Relaxed structures: Sn2GeSi5

One point defect at a time was put into Sn2GeSi5: Ge vacancy; Si-on-Ge antisite; Sn-on-Ge antisite. The perfect cell has 32 atoms. Its lattice was held, and the atoms relaxed.

A neutral Ge vacancy in Sn2GeSi5 (Cmm2), 32-atom cell, spin-polarized, relaxed in r2SCAN (VASP):
{"group": "Fmm2", "cell": {"a": 16.177, "b": 16.22, "c": 11.562}, "sites": [["Ge", "4a", 0, 0, 0.5096], ["Ge", "8b", 0.25, 0.25, 0.0139], ["Si", "8c", 0, 0.1258, 0.6234], ["Si", "8c", 0, 0.1327, 0.1276], ["Si", "8c", 0, 0.2485, 0.5106], ["Si", "8d", 0.2375, 0, 0.0103], ["Si", "16e", 0.123, 0.1218, 0.7378], ["Si", "16e", 0.1248, 0.1253, 0.2369], ["Si", "16e", 0.2495, 0.1223, 0.1267], ["Sn", "8d", 0.0977, 0, 0.8821], ["Sn", "8d", 0.1318, 0, 0.3734], ["Sn", "16e", 0.1242, 0.2484, 0.8725]]}

A neutral Ge vacancy in Sn2GeSi5 (Cmm2), 32-atom cell, spin-polarized, relaxed in PBEsol (VASP) (doubtful):
{"group": "Fmm2", "cell": {"a": 16.145, "b": 16.193, "c": 11.53}, "sites": [["Ge", "4a", 0, 0, 0.5095], ["Ge", "8b", 0.25, 0.25, 0.014], ["Si", "8c", 0, 0.1252, 0.1171], ["Si", "8c", 0, 0.1254, 0.6248], ["Si", "8c", 0, 0.2493, 0.5128], ["Si", "8d", 0.2382, 0, 0.0114], ["Si", "16e", 0.1229, 0.1249, 0.2343], ["Si", "16e", 0.123, 0.1209, 0.7398], ["Si", "16e", 0.2495, 0.1223, 0.128], ["Sn", "8d", 0.0964, 0, 0.8887], ["Sn", "8d", 0.132, 0, 0.3722], ["Sn", "16e", 0.1233, 0.249, 0.8719]]}

A neutral Si-on-Ge antisite in Sn2GeSi5 (Cmm2), 32-atom cell, relaxed in r2SCAN (VASP):
{"group": "Fmm2", "cell": {"a": 16.177, "b": 16.22, "c": 11.562}, "sites": [["Ge", "4a", 0, 0, 0.5121], ["Ge", "8b", 0.25, 0.25, 0.0121], ["Si", "4a", 0, 0, 0.0123], ["Si", "8c", 0, 0.1243, 0.1244], ["Si", "8c", 0, 0.1265, 0.6262], ["Si", "8c", 0, 0.2494, 0.0126], ["Si", "8d", 0.2496, 0, 0.0126], ["Si", "16e", 0.1248, 0.1247, 0.2374], ["Si", "16e", 0.1248, 0.1248, 0.7383], ["Si", "16e", 0.2499, 0.1236, 0.6263], ["Sn", "8d", 0.1246, 0, 0.8754], ["Sn", "8d", 0.1266, 0, 0.3738], ["Sn", "16e", 0.1236, 0.2498, 0.3734]]}

A neutral Si-on-Ge antisite in Sn2GeSi5 (Cmm2), 32-atom cell, relaxed in PBEsol (VASP):
{"group": "Fmm2", "cell": {"a": 16.145, "b": 16.193, "c": 11.53}, "sites": [["Ge", "4a", 0, 0, 0.5123], ["Ge", "8b", 0.25, 0.25, 0.0123], ["Si", "4a", 0, 0, 0.0125], ["Si", "8c", 0, 0.1244, 0.1244], ["Si", "8c", 0, 0.1265, 0.6262], ["Si", "8c", 0, 0.2494, 0.0127], ["Si", "8d", 0.2496, 0, 0.0127], ["Si", "16e", 0.1248, 0.1247, 0.2372], ["Si", "16e", 0.1248, 0.1247, 0.7382], ["Si", "16e", 0.2499, 0.1236, 0.6263], ["Sn", "8d", 0.1246, 0, 0.8754], ["Sn", "8d", 0.1266, 0, 0.3738], ["Sn", "16e", 0.1236, 0.2498, 0.3733]]}

A neutral Sn-on-Ge antisite in Sn2GeSi5 (Cmm2), 32-atom cell, relaxed in r2SCAN (VASP):
{"group": "Fmm2", "cell": {"a": 16.177, "b": 16.22, "c": 11.562}, "sites": [["Ge", "4a", 0, 0, 0.5122], ["Ge", "8b", 0.25, 0.25, 0.0124], ["Si", "8c", 0, 0.1249, 0.6259], ["Si", "8c", 0, 0.1333, 0.1322], ["Si", "8c", 0, 0.2475, 0.5128], ["Si", "8d", 0.2484, 0, 0.5124], ["Si", "16e", 0.1258, 0.1264, 0.2397], ["Si", "16e", 0.1258, 0.1259, 0.736], ["Si", "16e", 0.2497, 0.1244, 0.1252], ["Sn", "4a", 0, 0, 0.012], ["Sn", "8d", 0.1252, 0, 0.3734], ["Sn", "8d", 0.1325, 0, 0.8671], ["Sn", "16e", 0.1243, 0.2492, 0.875]]}

A neutral Sn-on-Ge antisite in Sn2GeSi5 (Cmm2), 32-atom cell, relaxed in PBEsol (VASP):
{"group": "Fmm2", "cell": {"a": 16.145, "b": 16.193, "c": 11.53}, "sites": [["Ge", "4a", 0, 0, 0.5124], ["Ge", "8b", 0.25, 0.25, 0.0128], ["Si", "8c", 0, 0.1249, 0.6258], ["Si", "8c", 0, 0.1334, 0.1323], ["Si", "8c", 0, 0.2475, 0.5128], ["Si", "8d", 0.2484, 0, 0.5126], ["Si", "16e", 0.1257, 0.126, 0.7358], ["Si", "16e", 0.1258, 0.1263, 0.2396], ["Si", "16e", 0.2497, 0.1243, 0.1252], ["Sn", "4a", 0, 0, 0.0124], ["Sn", "8d", 0.1253, 0, 0.3733], ["Sn", "8d", 0.1326, 0, 0.867], ["Sn", "16e", 0.1243, 0.2492, 0.8749]]}
